Relaxed structures: C6H10Cl4N4Pt

In C6H10Cl4N4Pt, every Pt atom was replaced by Ni, Pd or Sn. Each began in the structure of C6H10Cl4N4Pt, and the atoms and the lattice relaxed within its symmetry.

C6H10Cl4N4Pt (P-1), relaxed in r2SCAN+D3(BJ):
{"group": "P-1", "cell": {"a": 7.01, "b": 7.055, "c": 7.21, "alpha": 65.51, "beta": 71.34, "gamma": 80.69}, "sites": [["C", "2i", 0.053, 0.7965, 0.2563], ["C", "2i", 0.1002, 0.2529, 0.5546], ["C", "2i", 0.2248, 0.8138, 0.3041], ["Cl", "2i", 0.2693, 0.3618, 0.9259], ["Cl", "2i", 0.4232, 0.8293, 0.7765], ["H", "2i", 0.0432, 0.8151, 0.1041], ["H", "2i", 0.0908, 0.3005, 0.2434], ["H", "2i", 0.2575, 0.28, 0.5165], ["H", "2i", 0.2605, 0.778, 0.6027], ["H", "2i", 0.3768, 0.8509, 0.2059], ["N", "2i", 0.0223, 0.264, 0.4034], ["N", "2i", 0.1744, 0.7758, 0.5108], ["Pt", "1e", 0.5, 0.5, 0]]}

C6H10Cl4N4Ni (P-1), relaxed in rVV10:
{"group": "P-1", "cell": {"a": 6.846, "b": 7.065, "c": 7.079, "alpha": 72.42, "beta": 67.33, "gamma": 80.28}, "sites": [["C", "2i", 0.196, 0.763, 0.7034], ["C", "2i", 0.1999, 0.9301, 0.7684], ["C", "2i", 0.2405, 0.0893, 0.5873], ["Cl", "2i", 0.187, 0.5503, 0.2393], ["Cl", "2i", 0.3714, 0.2625, 0.9436], ["H", "2i", 0.167, 0.6094, 0.7914], ["H", "2i", 0.1788, 0.9333, 0.9268], ["H", "2i", 0.2386, 0.7378, 0.3924], ["H", "2i", 0.2554, 0.2458, 0.5633], ["H", "2i", 0.2973, 0.0935, 0.2623], ["N", "2i", 0.2346, 0.8211, 0.4936], ["N", "2i", 0.2603, 0.0194, 0.4227], ["Ni", "1e", 0.5, 0.5, 0]]}

C6H10Cl4N4Ni (P-1), relaxed in r2SCAN+rVV10:
{"group": "P-1", "cell": {"a": 6.727, "b": 7.013, "c": 7.053, "alpha": 72.65, "beta": 79.97, "gamma": 68.3}, "sites": [["C", "2i", 0.2, 0.6995, 0.7623], ["C", "2i", 0.2019, 0.7684, 0.9273], ["C", "2i", 0.2399, 0.5896, 0.0867], ["Cl", "2i", 0.1905, 0.2398, 0.5453], ["Cl", "2i", 0.3761, 0.9457, 0.2608], ["H", "2i", 0.1727, 0.7846, 0.609], ["H", "2i", 0.1817, 0.9273, 0.9289], ["H", "2i", 0.2422, 0.388, 0.7404], ["H", "2i", 0.2532, 0.5682, 0.2423], ["H", "2i", 0.2963, 0.2649, 0.0935], ["N", "2i", 0.237, 0.4907, 0.8223], ["N", "2i", 0.2597, 0.424, 0.0188], ["Ni", "1f", 0.5, 0, 0.5]]}

C6H10Cl4N4Pd (P-1), relaxed in rVV10:
{"group": "P-1", "cell": {"a": 6.97, "b": 7.116, "c": 7.154, "alpha": 71.22, "beta": 67.23, "gamma": 80.01}, "sites": [["C", "2i", 0.1895, 0.7674, 0.7001], ["C", "2i", 0.1997, 0.9358, 0.7555], ["C", "2i", 0.2459, 0.0912, 0.5692], ["Cl", "2i", 0.1697, 0.5649, 0.2375], ["Cl", "2i", 0.3609, 0.2608, 0.932], ["H", "2i", 0.1553, 0.6155, 0.7941], ["H", "2i", 0.1783, 0.9423, 0.9113], ["H", "2i", 0.2292, 0.7373, 0.3949], ["H", "2i", 0.2659, 0.2474, 0.5378], ["H", "2i", 0.2989, 0.0891, 0.25], ["N", "2i", 0.2295, 0.8212, 0.4908], ["N", "2i", 0.2627, 0.0181, 0.4109], ["Pd", "1e", 0.5, 0.5, 0]]}

C6H10Cl4N4Pd (P-1), relaxed in r2SCAN+rVV10:
{"group": "P-1", "cell": {"a": 6.896, "b": 7.073, "c": 7.114, "alpha": 71.39, "beta": 67.34, "gamma": 79.81}, "sites": [["C", "2i", 0.1905, 0.7684, 0.6981], ["C", "2i", 0.2017, 0.9365, 0.7539], ["C", "2i", 0.2474, 0.0912, 0.5679], ["Cl", "2i", 0.1712, 0.564, 0.2348], ["Cl", "2i", 0.3646, 0.2613, 0.9327], ["H", "2i", 0.1563, 0.6168, 0.7918], ["H", "2i", 0.1813, 0.9431, 0.9093], ["H", "2i", 0.229, 0.7385, 0.3941], ["H", "2i", 0.2686, 0.2472, 0.5361], ["H", "2i", 0.299, 0.0883, 0.2506], ["N", "2i", 0.2293, 0.8222, 0.4899], ["N", "2i", 0.2625, 0.0177, 0.4109], ["Pd", "1e", 0.5, 0.5, 0]]}

C6H10Cl4N4Sn (P-1), unstable to distortion according to a learned potential, relaxed in rVV10:
{"group": "P-1", "cell": {"a": 7.072, "b": 7.227, "c": 7.456, "alpha": 77.01, "beta": 67.6, "gamma": 74.61}, "sites": [["C", "2i", 0.2535, 0.8091, 0.0861], ["C", "2i", 0.3027, 0.8255, 0.2464], ["C", "2i", 0.4441, 0.7501, 0.9417], ["Cl", "2i", 0.0775, 0.6513, 0.768], ["Cl", "2i", 0.2546, 0.1516, 0.5613], ["H", "2i", 0.1001, 0.8383, 0.0748], ["H", "2i", 0.2067, 0.8742, 0.3868], ["H", "2i", 0.24, 0.3064, 0.0534], ["H", "2i", 0.3963, 0.2173, 0.7212], ["H", "2i", 0.4793, 0.7271, 0.7926], ["N", "2i", 0.4025, 0.2691, 0.986], ["N", "2i", 0.4884, 0.2249, 0.8009], ["Sn", "1g", 0, 0.5, 0.5]]}

C6H10Cl4N4Sn (P-1), unstable to distortion according to a learned potential, relaxed in r2SCAN+rVV10:
{"group": "P-1", "cell": {"a": 7.038, "b": 7.181, "c": 7.417, "alpha": 76.63, "beta": 67.84, "gamma": 73.77}, "sites": [["C", "2i", 0.2539, 0.807, 0.0834], ["C", "2i", 0.3015, 0.826, 0.2436], ["C", "2i", 0.4459, 0.7489, 0.9407], ["Cl", "2i", 0.0783, 0.6463, 0.7659], ["Cl", "2i", 0.2506, 0.1496, 0.5675], ["H", "2i", 0.1007, 0.8337, 0.0713], ["H", "2i", 0.2039, 0.8745, 0.3835], ["H", "2i", 0.2404, 0.3051, 0.0516], ["H", "2i", 0.3985, 0.2137, 0.7227], ["H", "2i", 0.4828, 0.7238, 0.7921], ["N", "2i", 0.4025, 0.267, 0.986], ["N", "2i", 0.4898, 0.2219, 0.8026], ["Sn", "1g", 0, 0.5, 0.5]]}

C6H10Cl4N4Ni (P-1), held on the lattice of C6H10Cl4N4Pt, relaxed in r2SCAN+D3(BJ):
{"group": "P-1", "cell": {"a": 7.011, "b": 7.052, "c": 7.204, "alpha": 65.51, "beta": 71.34, "gamma": 80.65}, "sites": [["C", "2i", 0.0693, 0.7979, 0.2428], ["C", "2i", 0.0905, 0.2443, 0.574], ["C", "2i", 0.2377, 0.8066, 0.3009], ["Cl", "2i", 0.2708, 0.3714, 0.941], ["Cl", "2i", 0.4439, 0.808, 0.7693], ["H", "2i", 0.0657, 0.8173, 0.088], ["H", "2i", 0.0945, 0.2957, 0.2569], ["H", "2i", 0.2483, 0.2627, 0.5442], ["H", "2i", 0.2623, 0.766, 0.6052], ["H", "2i", 0.3926, 0.8366, 0.2095], ["N", "2i", 0.0197, 0.2598, 0.4162], ["N", "2i", 0.1791, 0.77, 0.5079], ["Ni", "1e", 0.5, 0.5, 0]]}

C6H10Cl4N4Ni (P-1), held on the lattice of C6H10Cl4N4Pt, relaxed in rVV10:
{"group": "P-1", "cell": {"a": 7.045, "b": 7.062, "c": 7.239, "alpha": 65.61, "beta": 71.19, "gamma": 80.56}, "sites": [["C", "2i", 0.0674, 0.7982, 0.2422], ["C", "2i", 0.0926, 0.2439, 0.5739], ["C", "2i", 0.2368, 0.8067, 0.2989], ["Cl", "2i", 0.2714, 0.3668, 0.9403], ["Cl", "2i", 0.4407, 0.8106, 0.7682], ["H", "2i", 0.0631, 0.8179, 0.0873], ["H", "2i", 0.0957, 0.2956, 0.2557], ["H", "2i", 0.2509, 0.2617, 0.5437], ["H", "2i", 0.2631, 0.7665, 0.6037], ["H", "2i", 0.3919, 0.8367, 0.2065], ["N", "2i", 0.0211, 0.2599, 0.4158], ["N", "2i", 0.1791, 0.7697, 0.5068], ["Ni", "1e", 0.5, 0.5, 0]]}

C6H10Cl4N4Ni (P-1), held on the lattice of C6H10Cl4N4Pt, relaxed in r2SCAN+rVV10:
{"group": "P-1", "cell": {"a": 6.992, "b": 7.004, "c": 7.197, "alpha": 65.57, "beta": 71.23, "gamma": 80.46}, "sites": [["C", "2i", 0.07, 0.7967, 0.2419], ["C", "2i", 0.0909, 0.2447, 0.575], ["C", "2i", 0.2384, 0.8061, 0.3001], ["Cl", "2i", 0.27, 0.3717, 0.9407], ["Cl", "2i", 0.4445, 0.8099, 0.7687], ["H", "2i", 0.0669, 0.8153, 0.0868], ["H", "2i", 0.0959, 0.2949, 0.2576], ["H", "2i", 0.2492, 0.2634, 0.5455], ["H", "2i", 0.2619, 0.7672, 0.6046], ["H", "2i", 0.394, 0.8363, 0.2088], ["N", "2i", 0.0206, 0.2592, 0.4171], ["N", "2i", 0.1788, 0.7705, 0.5072], ["Ni", "1e", 0.5, 0.5, 0]]}
